Relaxed structures from a DFT study of interstitial Au in Ge (Fd-3m)

They can include metastable forms and reference structures, such as a clean host or a free molecule. Learned potentials proposed many of the starting structures, and made any amorphous part.

A periodic cell (AuGe54, charge +3), relaxed in r2SCAN:
55
Lattice="8.5147 -8.5147 0 8.5147 0 8.5147 0 -8.5147 8.5147" pbc="T T T"
Ge 7.784 -6.384 2.126
Ge 4.961 -3.554 2.125
Ge 2.129 -0.732 2.128
Ge 9.245 -10.648 3.553
Ge 6.385 -7.786 3.55
Ge 3.554 -4.962 3.554
Ge 7.858 -9.173 4.938
Ge 10.693 -6.336 4.914
Ge 4.957 -6.386 4.975
Ge 2.132 -3.56 4.976
Ge 7.777 -3.545 4.953
Ge 4.97 -0.738 4.954
Ge 9.28 -7.749 6.332
Ge 9.234 -13.476 6.396
Ge 6.466 -10.564 6.367
Ge 12.061 -10.643 6.362
Ge 3.554 -7.796 6.396
Ge 6.387 -4.968 6.361
Ge 7.794 -12.07 7.797
Ge 4.959 -9.235 7.797
Ge 10.695 -9.164 7.762
Ge 2.047 -6.467 7.827
Ge 13.482 -6.39 7.832
Ge 7.865 -6.336 7.763
Ge 4.975 -3.541 7.774
Ge 10.64 -3.549 7.835
Ge 7.749 -0.768 7.861
Ge 12.032 -13.514 9.059
Ge 9.197 -10.553 9.085
Ge 6.477 -7.83 9.087
Ge 6.382 -13.472 9.217
Ge 3.558 -10.646 9.218
Ge 12.059 -7.78 9.241
Ge 9.249 -4.973 9.242
Ge 9.171 -16.374 9.256
Ge 14.851 -10.695 9.28
Ge 10.461 -11.951 10.64
Ge 7.811 -9.218 10.645
Ge 5.073 -6.566 10.639
Ge 13.477 -9.189 10.658
Ge 10.645 -6.387 10.681
Ge 7.842 -3.555 10.661
Au 12.769 -12.773 11.354
Ge 9.186 -13.477 12.049
Ge 6.384 -10.645 12.029
Ge 12.065 -16.359 12.051
Ge 15.08 -13.594 12.071
Ge 11.953 -10.465 12.071
Ge 9.217 -7.814 12.063
Ge 13.515 -12.037 13.65
Ge 10.551 -9.201 13.623
Ge 7.831 -6.48 13.624
Ge 14.849 -16.383 14.947
Ge 12.054 -13.49 14.935
Ge 9.163 -10.697 14.945

A periodic cell (AuGe54, charge +1), relaxed in r2SCAN with forces of up to 0.26 eV/Å left:
55
Lattice="8.5147 -8.5147 0 8.5147 0 8.5147 0 -8.5147 8.5147" pbc="T T T"
Ge 2.035 -0.797 2.017
Ge 7.804 -6.391 2.134
Ge 4.967 -3.553 2.131
Ge 9.227 -10.642 3.585
Ge 6.387 -7.808 3.558
Ge 3.551 -4.968 3.556
Ge 7.798 -9.223 4.976
Ge 4.969 -6.388 4.965
Ge 10.579 -6.436 4.966
Ge 2.137 -3.556 4.972
Ge 7.8 -3.558 4.964
Ge 4.925 -0.771 4.95
Ge 9.248 -13.463 6.426
Ge 12.044 -10.661 6.422
Ge 6.414 -10.632 6.432
Ge 3.555 -7.805 6.395
Ge 9.205 -7.836 6.432
Ge 6.384 -4.971 6.394
Ge 7.819 -12.061 7.83
Ge 4.974 -9.214 7.809
Ge 10.636 -9.241 7.829
Ge 2.148 -6.384 7.808
Ge 7.791 -6.394 7.807
Ge 4.963 -3.563 7.806
Ge 10.596 -3.506 7.812
Ge 7.805 -0.71 7.787
Ge 13.466 -6.379 7.874
Ge 9.197 -16.301 9.197
Ge 12.058 -13.474 9.243
Ge 3.566 -10.664 9.206
Ge 14.88 -10.613 9.197
Ge 6.407 -7.826 9.243
Ge 9.242 -4.988 9.208
Ge 6.399 -13.473 9.253
Ge 9.231 -10.653 9.264
Ge 12.05 -7.825 9.255
Ge 7.896 -3.448 10.527
Ge 4.979 -6.39 10.606
Ge 10.649 -6.387 10.646
Ge 10.649 -12.071 10.663
Ge 7.813 -9.234 10.66
Ge 13.48 -9.229 10.654
Ge 11.94 -16.453 11.978
Ge 15.052 -13.359 11.979
Ge 9.221 -13.488 12.071
Ge 6.387 -10.656 12.066
Ge 12.069 -10.65 12.075
Ge 9.242 -7.812 12.064
Au 13.434 -14.841 13.315
Ge 13.53 -12.013 13.485
Ge 10.657 -9.223 13.48
Ge 7.879 -6.348 13.465
Ge 14.905 -16.322 14.925
Ge 9.209 -10.629 14.878
Ge 12.011 -13.446 14.985

A periodic cell (AuGe54, charge -1), relaxed in r2SCAN:
55
Lattice="8.5147 -8.5147 0 8.5147 0 8.5147 0 -8.5147 8.5147" pbc="T T T"
Ge 7.805 -6.388 2.105
Ge 4.969 -3.548 2.106
Ge 2.086 -0.751 2.067
Ge 6.392 -7.81 3.54
Ge 3.548 -4.965 3.538
Ge 9.221 -10.649 3.562
Ge 7.808 -9.226 4.966
Ge 4.971 -6.385 4.954
Ge 10.624 -6.381 4.963
Ge 7.809 -3.55 4.956
Ge 2.13 -3.55 4.963
Ge 4.974 -0.734 4.961
Ge 9.23 -13.487 6.388
Ge 12.069 -10.652 6.388
Ge 6.382 -10.636 6.393
Ge 3.552 -7.801 6.394
Ge 9.224 -7.803 6.389
Ge 6.392 -4.967 6.393
Ge 7.807 -12.062 7.793
Ge 4.973 -9.219 7.808
Ge 10.648 -9.226 7.792
Ge 2.13 -6.382 7.806
Ge 7.809 -6.39 7.807
Ge 13.478 -6.385 7.756
Ge 4.967 -3.552 7.807
Ge 10.547 -3.432 7.867
Ge 7.897 -0.8 7.853
Ge 9.23 -16.323 9.223
Ge 6.377 -13.492 9.208
Ge 12.062 -13.482 9.227
Ge 14.905 -10.653 9.23
Ge 3.548 -10.631 9.23
Ge 9.228 -10.643 9.217
Ge 6.39 -7.806 9.228
Ge 12.075 -7.796 9.209
Ge 9.215 -4.963 9.232
Ge 10.645 -12.056 10.637
Ge 7.813 -9.227 10.636
Ge 13.484 -9.226 10.619
Ge 4.961 -6.394 10.62
Ge 10.646 -6.385 10.616
Ge 7.823 -3.527 10.608
Ge 11.974 -16.412 12.012
Ge 14.965 -13.42 12.032
Ge 9.219 -13.483 12.055
Ge 6.39 -10.654 12.058
Ge 12.068 -10.631 12.064
Ge 9.241 -7.803 12.059
Au 13.445 -14.903 13.524
Ge 13.468 -12.037 13.491
Ge 10.652 -9.218 13.469
Ge 7.83 -6.4 13.48
Ge 9.227 -10.634 14.895
Ge 14.991 -16.418 15.006
Ge 11.944 -13.382 15.023

A periodic cell (AuGe54, net moment 1 μB), relaxed in r2SCAN:
55
Lattice="8.5147 -8.5147 0 8.5147 0 8.5147 0 -8.5147 8.5147" pbc="T T T"
Ge 2.053 -0.78 2.023
Ge 7.807 -6.391 2.131
Ge 4.968 -3.551 2.129
Ge 9.226 -10.644 3.569
Ge 6.39 -7.812 3.556
Ge 3.548 -4.968 3.556
Ge 7.806 -9.229 4.973
Ge 4.971 -6.389 4.964
Ge 10.599 -6.424 4.969
Ge 2.131 -3.551 4.969
Ge 7.807 -3.556 4.97
Ge 4.938 -0.758 4.954
Ge 9.241 -13.473 6.413
Ge 12.055 -10.66 6.412
Ge 6.404 -10.634 6.42
Ge 3.554 -7.805 6.398
Ge 9.214 -7.828 6.419
Ge 6.388 -4.972 6.398
Ge 7.814 -12.064 7.822
Ge 4.975 -9.218 7.812
Ge 10.644 -9.237 7.821
Ge 2.14 -6.384 7.811
Ge 7.802 -6.394 7.811
Ge 13.467 -6.376 7.832
Ge 4.966 -3.559 7.81
Ge 10.584 -3.481 7.822
Ge 7.82 -0.721 7.79
Ge 9.202 -16.313 9.202
Ge 6.39 -13.483 9.245
Ge 12.063 -13.481 9.239
Ge 3.558 -10.658 9.214
Ge 14.895 -10.621 9.203
Ge 6.404 -7.822 9.24
Ge 12.062 -7.812 9.244
Ge 9.24 -4.977 9.213
Ge 9.233 -10.653 9.251
Ge 7.872 -3.475 10.545
Ge 13.483 -9.23 10.644
Ge 4.975 -6.396 10.61
Ge 10.647 -6.387 10.641
Ge 10.651 -12.07 10.659
Ge 7.816 -9.234 10.658
Ge 11.943 -16.457 11.99
Ge 15.035 -13.369 11.992
Ge 9.223 -13.489 12.074
Ge 6.391 -10.659 12.072
Ge 12.069 -10.641 12.077
Ge 9.243 -7.81 12.071
Au 13.415 -14.836 13.328
Ge 13.513 -12.021 13.487
Ge 10.652 -9.225 13.485
Ge 7.857 -6.36 13.468
Ge 14.908 -16.328 14.93
Ge 9.209 -10.627 14.902
Ge 11.998 -13.431 14.988

A periodic cell (AuGe54, charge +2, net moment 1 μB), relaxed in r2SCAN:
55
Lattice="8.5147 -8.5147 0 8.5147 0 8.5147 0 -8.5147 8.5147" pbc="T T T"
Ge 7.786 -6.386 2.124
Ge 4.963 -3.551 2.124
Ge 2.129 -0.73 2.127
Ge 9.242 -10.646 3.556
Ge 6.384 -7.788 3.551
Ge 3.551 -4.964 3.555
Ge 7.859 -9.17 4.938
Ge 10.699 -6.327 4.912
Ge 7.781 -3.549 4.948
Ge 4.954 -6.391 4.97
Ge 2.126 -3.563 4.973
Ge 4.963 -0.734 4.952
Ge 9.282 -7.741 6.336
Ge 9.219 -13.486 6.393
Ge 12.059 -10.646 6.368
Ge 6.481 -10.543 6.408
Ge 3.547 -7.815 6.388
Ge 6.381 -4.967 6.366
Ge 7.809 -12.062 7.803
Ge 4.967 -9.216 7.806
Ge 10.691 -9.162 7.756
Ge 2.033 -6.49 7.788
Ge 13.484 -6.386 7.826
Ge 7.862 -6.334 7.76
Ge 4.957 -3.556 7.776
Ge 10.646 -3.551 7.829
Ge 7.746 -0.776 7.857
Ge 11.982 -13.528 9.056
Ge 9.203 -10.539 9.11
Ge 6.471 -7.805 9.12
Ge 6.388 -13.469 9.222
Ge 3.56 -10.641 9.223
Ge 12.064 -7.783 9.241
Ge 9.247 -4.969 9.247
Ge 9.169 -16.377 9.256
Ge 14.846 -10.706 9.282
Ge 10.474 -11.997 10.577
Ge 7.806 -9.211 10.637
Ge 5.036 -6.538 10.611
Ge 13.478 -9.196 10.654
Ge 10.644 -6.392 10.673
Ge 7.835 -3.559 10.665
Au 12.771 -12.774 11.355
Ge 9.193 -13.473 12.045
Ge 6.385 -10.64 12.037
Ge 12.066 -16.35 12.052
Ge 15.069 -13.55 12.133
Ge 11.993 -10.493 12.097
Ge 9.223 -7.823 12.071
Ge 10.558 -9.227 13.589
Ge 7.827 -6.493 13.598
Ge 13.561 -12.019 13.654
Ge 12.071 -13.476 14.934
Ge 9.167 -10.697 14.948
Ge 14.852 -16.384 14.952

A periodic cell (AuGe54, charge +1), relaxed in r2SCAN:
55
Lattice="8.5147 -8.5147 0 8.5147 0 8.5147 0 -8.5147 8.5147" pbc="T T T"
Ge 7.868 -6.424 2.05
Ge 5.06 -3.608 2.125
Ge 2.159 -0.698 2.158
Ge 6.436 -7.796 3.498
Ge 3.553 -4.928 3.537
Ge 9.238 -10.612 3.57
Ge 5.058 -6.318 4.86
Ge 7.756 -3.622 4.87
Ge 7.828 -9.184 4.96
Ge 10.64 -6.366 4.966
Ge 2.144 -3.517 4.963
Ge 4.963 -0.7 4.968
Ge 3.639 -7.596 6.344
Ge 9.234 -13.419 6.403
Ge 6.427 -10.568 6.415
Ge 12.06 -10.618 6.401
Ge 9.226 -7.77 6.404
Ge 6.382 -4.948 6.402
Au 2.852 -9.884 7.118
Ge 7.826 -12.006 7.811
Ge 10.641 -9.193 7.806
Ge 13.469 -6.38 7.806
Ge 2.15 -6.311 7.798
Ge 7.81 -6.347 7.811
Ge 4.962 -3.524 7.803
Ge 7.769 -0.715 7.798
Ge 5.153 -9.064 7.86
Ge 10.555 -3.676 7.862
Ge 9.291 -16.356 9.164
Ge 6.445 -13.506 9.181
Ge 12.062 -13.433 9.248
Ge 9.227 -10.591 9.246
Ge 14.878 -10.624 9.245
Ge 12.048 -7.778 9.24
Ge 9.139 -4.967 9.341
Ge 3.643 -10.645 9.376
Ge 6.439 -7.665 9.353
Ge 10.639 -12.022 10.639
Ge 13.468 -9.197 10.637
Ge 7.815 -9.185 10.674
Ge 10.641 -6.365 10.665
Ge 4.944 -6.299 10.713
Ge 7.755 -3.496 10.707
Ge 9.24 -13.505 12.014
Ge 12.064 -16.296 12.094
Ge 6.381 -10.62 12.059
Ge 12.031 -10.588 12.057
Ge 9.137 -7.679 12.088
Ge 14.837 -13.383 12.157
Ge 10.547 -9.16 13.36
Ge 7.746 -6.296 13.544
Ge 13.421 -11.956 13.56
Ge 14.88 -16.31 14.915
Ge 12.041 -13.481 14.925
Ge 9.053 -10.726 14.865

A periodic cell (AuGe54, charge +1), relaxed in r2SCAN with forces of up to 0.16 eV/Å left:
55
Lattice="8.5147 -8.5147 0 8.5147 0 8.5147 0 -8.5147 8.5147" pbc="T T T"
Ge 2.188 -0.716 2.026
Ge 7.796 -6.415 2.121
Ge 4.966 -3.576 2.117
Ge 9.289 -10.516 3.506
Ge 6.374 -7.817 3.553
Ge 3.561 -4.961 3.568
Ge 7.798 -9.231 4.951
Ge 4.962 -6.402 4.955
Ge 10.617 -6.423 4.954
Ge 7.786 -3.58 4.961
Ge 2.277 -3.471 5.027
Ge 4.945 -0.742 4.955
Ge 6.408 -10.725 6.333
Ge 3.572 -7.881 6.34
Ge 9.201 -7.828 6.389
Ge 6.369 -4.989 6.388
Ge 9.266 -13.564 6.517
Ge 12.087 -10.576 6.498
Ge 4.994 -9.303 7.739
Ge 7.8 -12.113 7.807
Ge 2.187 -6.5 7.799
Ge 7.782 -6.416 7.783
Ge 4.95 -3.585 7.815
Ge 10.611 -3.585 7.789
Ge 7.783 -0.75 7.816
Ge 10.598 -9.204 7.859
Ge 13.413 -6.394 7.85
Ge 9.206 -16.346 9.215
Ge 6.378 -13.511 9.235
Ge 12.033 -13.521 9.215
Ge 3.569 -10.702 9.175
Ge 9.205 -10.694 9.23
Ge 14.788 -10.587 9.221
Ge 6.391 -7.885 9.18
Ge 9.173 -4.984 9.198
Ge 11.99 -7.777 9.299
Ge 4.903 -6.517 10.542
Ge 7.7 -3.531 10.486
Ge 10.62 -12.11 10.638
Ge 7.787 -9.282 10.628
Ge 13.407 -9.212 10.69
Ge 10.562 -6.36 10.706
Ge 14.708 -13.619 12.017
Ge 12.035 -16.362 12.063
Ge 9.203 -13.516 12.067
Ge 6.371 -10.678 12.069
Ge 12.029 -10.701 12.075
Ge 9.182 -7.886 12.076
Au 8.559 -4.363 12.693
Ge 13.436 -12.13 13.47
Ge 10.616 -9.284 13.473
Ge 7.693 -6.608 13.534
Ge 12.02 -13.521 14.905
Ge 9.192 -10.679 14.906
Ge 14.783 -16.397 15.008

A periodic cell (AuGe54, net moment 1 μB), relaxed in r2SCAN:
55
Lattice="8.5147 -8.5147 0 8.5147 0 8.5147 0 -8.5147 8.5147" pbc="T T T"
Ge 2.053 -0.801 2.033
Ge 7.778 -6.437 2.079
Ge 4.949 -3.549 2.131
Ge 6.379 -7.832 3.544
Ge 9.213 -10.68 3.554
Ge 3.551 -4.979 3.559
Ge 10.611 -6.471 4.938
Ge 7.779 -3.629 4.939
Ge 4.831 -0.916 4.914
Ge 7.786 -9.258 4.957
Ge 4.953 -6.424 4.958
Ge 2.171 -3.522 4.97
Ge 6.368 -10.658 6.397
Ge 3.537 -7.83 6.396
Ge 9.192 -7.843 6.398
Ge 6.365 -5.017 6.399
Ge 9.306 -13.38 6.458
Ge 12.035 -10.676 6.483
Ge 10.648 -3.614 7.735
Ge 7.777 -12.054 7.838
Ge 4.947 -9.252 7.809
Ge 10.615 -9.229 7.838
Ge 2.109 -6.429 7.817
Ge 7.778 -6.432 7.815
Ge 13.488 -6.345 7.825
Ge 4.95 -3.613 7.835
Ge 7.836 -0.856 7.758
Ge 9.174 -16.401 9.186
Ge 3.522 -10.706 9.195
Ge 14.887 -10.667 9.214
Ge 12.098 -7.815 9.207
Ge 9.238 -5.008 9.195
Ge 6.349 -13.466 9.269
Ge 12.02 -13.522 9.262
Ge 9.2 -10.645 9.273
Ge 6.36 -7.84 9.25
Ge 13.478 -9.25 10.634
Ge 10.683 -6.401 10.609
Ge 7.83 -3.554 10.575
Ge 10.606 -12.097 10.666
Ge 7.773 -9.233 10.688
Ge 4.911 -6.462 10.663
Ge 11.925 -16.491 12.023
Ge 14.899 -13.426 12.002
Ge 9.288 -7.818 12.031
Ge 9.191 -13.566 12.051
Ge 6.361 -10.711 12.071
Ge 12.053 -10.666 12.058
Au 14.315 -15.734 13.329
Ge 8.093 -6.163 13.335
Ge 13.473 -12.068 13.472
Ge 10.648 -9.254 13.476
Ge 9.234 -10.739 14.843
Ge 12.053 -13.547 14.853
Ge 15.569 -15.779 15.458

A periodic cell (AuGe54, net moment 1 μB), relaxed in r2SCAN with forces of up to 0.11 eV/Å left:
55
Lattice="8.5147 -8.5147 0 8.5147 0 8.5147 0 -8.5147 8.5147" pbc="T T T"
Ge 7.825 -6.373 2.107
Ge 4.987 -3.548 2.114
Ge 2.147 -0.701 2.114
Ge 9.245 -10.628 3.546
Ge 3.566 -4.964 3.54
Ge 6.459 -7.696 3.656
Ge 2.146 -3.544 4.938
Ge 4.982 -0.704 4.94
Ge 7.821 -9.219 4.965
Ge 10.665 -6.376 4.963
Ge 4.979 -6.326 5.01
Ge 7.775 -3.535 5.008
Ge 9.116 -7.672 6.341
Ge 9.252 -13.501 6.353
Ge 6.402 -10.649 6.372
Ge 12.03 -10.59 6.353
Ge 3.566 -7.811 6.375
Ge 6.332 -4.892 6.461
Ge 10.541 -9.121 7.647
Ge 7.811 -12.1 7.746
Ge 13.539 -6.364 7.744
Ge 4.985 -9.23 7.784
Ge 2.148 -6.398 7.777
Ge 7.757 -6.316 7.807
Ge 10.67 -3.543 7.785
Ge 7.845 -0.696 7.777
Ge 4.903 -3.447 7.868
Ge 9.246 -16.31 9.22
Ge 6.406 -13.479 9.213
Ge 12.054 -13.531 9.248
Ge 9.169 -10.689 9.199
Ge 3.569 -10.641 9.22
Ge 6.405 -7.817 9.215
Ge 12.12 -7.724 9.183
Ge 9.254 -4.96 9.216
Ge 14.978 -10.593 9.254
Au 11.803 -10.326 9.482
Ge 7.816 -9.24 10.618
Ge 4.994 -6.41 10.626
Ge 10.673 -6.379 10.618
Ge 7.851 -3.543 10.631
Ge 10.573 -12.199 10.708
Ge 13.663 -9.101 10.71
Ge 14.951 -13.506 12.032
Ge 9.272 -7.834 12.022
Ge 12.074 -16.312 12.061
Ge 12.12 -10.659 12.11
Ge 6.401 -10.642 12.061
Ge 9.159 -13.515 12.157
Ge 7.856 -6.416 13.433
Ge 13.545 -12.096 13.457
Ge 10.679 -9.232 13.465
Ge 14.94 -16.323 14.869
Ge 12.093 -13.467 14.882
Ge 9.255 -10.634 14.89

A periodic cell (AuGe54, charge -1), relaxed in r2SCAN with forces of up to 0.17 eV/Å left:
55
Lattice="8.5147 -8.5147 0 8.5147 0 8.5147 0 -8.5147 8.5147" pbc="T T T"
Ge 4.863 -3.658 2.035
Ge 7.793 -6.423 2.082
Ge 2.105 -0.73 2.085
Au 3.252 -5.16 3.36
Ge 9.17 -10.649 3.504
Ge 6.362 -7.844 3.503
Ge 4.703 -3.823 4.718
Ge 7.748 -9.266 4.912
Ge 4.938 -6.448 4.9
Ge 10.625 -6.423 4.935
Ge 7.807 -3.584 4.911
Ge 2.035 -3.542 4.927
Ge 4.956 -0.717 4.91
Ge 9.188 -7.858 6.34
Ge 3.538 -7.83 6.345
Ge 9.2 -13.497 6.351
Ge 6.348 -10.689 6.355
Ge 11.998 -10.633 6.389
Ge 6.407 -5.064 6.388
Ge 2.116 -6.405 7.745
Ge 7.756 -12.12 7.764
Ge 4.918 -9.277 7.756
Ge 10.583 -9.249 7.767
Ge 7.799 -6.467 7.764
Ge 13.456 -6.436 7.773
Ge 4.96 -3.577 7.782
Ge 10.605 -3.591 7.774
Ge 7.786 -0.743 7.753
Ge 9.213 -16.343 9.17
Ge 6.362 -13.52 9.194
Ge 12.046 -13.511 9.194
Ge 3.518 -10.672 9.188
Ge 9.179 -10.69 9.178
Ge 14.889 -10.675 9.206
Ge 6.354 -7.864 9.177
Ge 12.003 -7.876 9.15
Ge 9.168 -5.048 9.151
Ge 10.511 -6.539 10.466
Ge 10.619 -12.091 10.593
Ge 7.774 -9.269 10.586
Ge 13.447 -9.25 10.583
Ge 4.955 -6.422 10.59
Ge 7.8 -3.6 10.587
Ge 6.368 -10.678 11.939
Ge 12.041 -16.335 12.029
Ge 9.222 -13.525 12.03
Ge 14.887 -13.516 12.023
Ge 12.038 -10.669 12.023
Ge 9.175 -7.865 11.992
Ge 13.45 -12.105 13.43
Ge 10.616 -9.237 13.424
Ge 7.808 -6.42 13.422
Ge 14.889 -16.334 14.859
Ge 12.041 -13.518 14.881
Ge 9.218 -10.676 14.858

A periodic cell (AuGe54, net moment 1 μB), relaxed in r2SCAN with forces of up to 0.15 eV/Å left:
55
Lattice="8.5147 -8.5147 0 8.5147 0 8.5147 0 -8.5147 8.5147" pbc="T T T"
Ge 7.789 -6.416 2.091
Ge 4.885 -3.64 2.053
Ge 2.107 -0.734 2.092
Au 3.331 -5.181 3.396
Ge 9.183 -10.688 3.474
Ge 6.348 -7.85 3.476
Ge 4.753 -3.778 4.756
Ge 7.75 -9.286 4.904
Ge 10.628 -6.412 4.923
Ge 7.824 -3.563 4.905
Ge 4.963 -0.7 4.905
Ge 4.941 -6.494 4.965
Ge 2.022 -3.582 4.963
Ge 6.34 -10.697 6.339
Ge 9.183 -7.857 6.3
Ge 9.178 -13.526 6.37
Ge 12.011 -10.631 6.378
Ge 3.509 -7.858 6.37
Ge 6.412 -5.031 6.382
Ge 7.743 -12.115 7.765
Ge 4.923 -9.295 7.764
Ge 10.556 -9.239 7.753
Ge 7.802 -6.486 7.754
Ge 2.106 -6.416 7.771
Ge 13.45 -6.429 7.771
Ge 4.957 -3.569 7.81
Ge 10.609 -3.587 7.77
Ge 7.785 -0.739 7.759
Ge 11.996 -7.873 9.133
Ge 9.164 -5.041 9.131
Ge 9.201 -16.351 9.186
Ge 6.359 -13.524 9.192
Ge 12.039 -13.513 9.196
Ge 3.512 -10.676 9.192
Ge 9.176 -10.692 9.164
Ge 14.89 -10.663 9.208
Ge 6.345 -7.861 9.164
Ge 10.527 -6.508 10.486
Ge 10.614 -12.085 10.587
Ge 13.427 -9.253 10.578
Ge 7.79 -9.246 10.568
Ge 4.951 -6.424 10.586
Ge 7.784 -3.613 10.577
Ge 6.393 -10.646 11.927
Ge 12.039 -16.332 12.022
Ge 9.222 -13.516 12.022
Ge 14.879 -13.523 12.018
Ge 12.03 -10.672 12.018
Ge 9.182 -7.854 11.984
Ge 13.443 -12.11 13.421
Ge 10.611 -9.241 13.416
Ge 7.797 -6.426 13.417
Ge 14.89 -16.332 14.865
Ge 12.038 -13.515 14.873
Ge 9.22 -10.663 14.863

A periodic cell (AuGe128, net moment 1 μB), relaxed in r2SCAN:
129
Lattice="11.353 -11.353 0 11.353 0 11.353 0 -11.353 11.353" pbc="T T T"
Ge 10.648 -9.222 2.131
Ge 7.803 -6.377 2.13
Ge 4.962 -3.554 2.113
Ge 2.109 -0.707 2.104
Ge 12.061 -13.479 3.542
Ge 9.222 -10.643 3.548
Ge 6.383 -7.804 3.546
Ge 3.546 -4.965 3.544
Ge 4.88 -0.787 4.853
Ge 10.642 -12.062 4.961
Ge 7.802 -9.223 4.962
Ge 13.475 -9.226 4.965
Ge 4.965 -6.383 4.959
Ge 10.644 -6.385 4.967
Ge 7.802 -3.553 4.963
Ge 2.126 -3.546 4.959
Ge 12.075 -16.306 6.391
Ge 9.226 -13.479 6.39
Ge 14.887 -13.493 6.388
Ge 6.385 -10.642 6.389
Ge 12.059 -10.646 6.389
Ge 3.548 -7.799 6.388
Ge 9.222 -7.805 6.388
Ge 6.38 -4.967 6.388
Ge 10.648 -14.896 7.804
Ge 7.806 -12.06 7.804
Ge 13.476 -12.068 7.803
Ge 16.266 -9.251 7.806
Ge 4.967 -9.22 7.803
Ge 10.64 -9.226 7.804
Ge 2.128 -6.383 7.806
Ge 7.801 -6.386 7.802
Ge 13.476 -6.386 7.807
Ge 10.646 -3.558 7.804
Ge 4.963 -3.546 7.805
Ge 7.777 -0.757 7.788
Ge 12.08 -19.148 9.248
Ge 14.903 -16.322 9.227
Ge 6.388 -13.479 9.23
Ge 12.06 -13.48 9.232
Ge 17.729 -13.498 9.247
Ge 3.55 -10.64 9.229
Ge 9.225 -10.645 9.233
Ge 6.385 -7.804 9.231
Ge 12.059 -7.808 9.23
Ge 9.221 -4.969 9.229
Ge 9.243 -16.299 9.253
Ge 14.879 -10.664 9.251
Ge 13.482 -14.903 10.644
Ge 4.967 -12.06 10.642
Ge 7.804 -9.224 10.644
Ge 4.966 -6.386 10.649
Ge 10.642 -6.386 10.642
Ge 13.469 -3.534 10.638
Ge 10.675 -0.738 10.647
Ge 10.65 -17.736 10.656
Ge 7.804 -14.893 10.651
Ge 10.643 -12.065 10.651
Ge 16.316 -12.07 10.654
Ge 2.137 -9.223 10.651
Ge 13.475 -9.223 10.651
Ge 19.145 -9.211 10.675
Ge 16.246 -6.306 10.682
Ge 7.804 -3.555 10.651
Ge 12.055 -21.992 12.059
Ge 9.229 -19.151 12.082
Ge 14.903 -19.16 12.073
Ge 6.385 -16.311 12.072
Ge 12.067 -16.319 12.076
Ge 17.74 -16.322 12.072
Ge 3.542 -13.48 12.061
Ge 9.222 -13.484 12.074
Ge 14.898 -13.488 12.075
Ge 20.574 -13.473 12.057
Ge 17.732 -10.65 12.08
Ge 6.386 -10.644 12.068
Ge 12.062 -10.644 12.072
Ge 9.225 -7.806 12.067
Ge 14.893 -7.803 12.069
Ge 12.062 -4.961 12.061
Ge 13.486 -17.742 13.487
Ge 10.644 -14.9 13.487
Ge 16.322 -14.905 13.487
Ge 7.805 -12.064 13.478
Ge 13.481 -12.064 13.486
Ge 19.156 -12.069 13.483
Ge 4.969 -9.224 13.48
Ge 10.644 -9.226 13.48
Ge 16.311 -9.223 13.481
Ge 7.805 -6.387 13.478
Ge 13.487 -6.382 13.467
Ge 10.643 -3.527 13.457
Ge 14.862 -21.988 14.866
Ge 12.062 -19.158 14.908
Ge 17.73 -19.149 14.898
Ge 9.223 -16.32 14.908
Ge 14.902 -16.322 14.911
Ge 20.568 -16.28 14.866
Ge 6.39 -13.512 14.874
Ge 12.066 -13.486 14.911
Ge 17.738 -13.481 14.909
Ge 9.242 -10.664 14.894
Ge 14.901 -10.642 14.908
Ge 12.089 -7.81 14.877
Ge 10.718 -6.297 16.211
Ge 16.321 -17.74 16.326
Ge 13.486 -14.904 16.326
Ge 19.158 -14.894 16.319
Ge 10.649 -12.069 16.327
Ge 16.318 -12.063 16.321
Ge 7.812 -9.231 16.266
Ge 13.486 -9.222 16.318
Ge 17.62 -22.125 17.651
Ge 14.888 -19.155 17.74
Ge 20.704 -19.043 17.653
Ge 12.064 -16.323 17.745
Ge 17.735 -16.308 17.74
Ge 9.23 -13.5 17.738
Ge 14.904 -13.484 17.747
Ge 12.08 -10.652 17.739
Au 19.085 -20.505 18.998
Ge 10.694 -9.197 19.142
Ge 19.184 -17.684 19.16
Ge 16.321 -14.895 19.16
Ge 13.492 -12.066 19.158
Ge 20.595 -22.016 20.605
Ge 14.868 -16.287 20.573
Ge 12.068 -13.489 20.57
Ge 17.666 -19.089 20.663
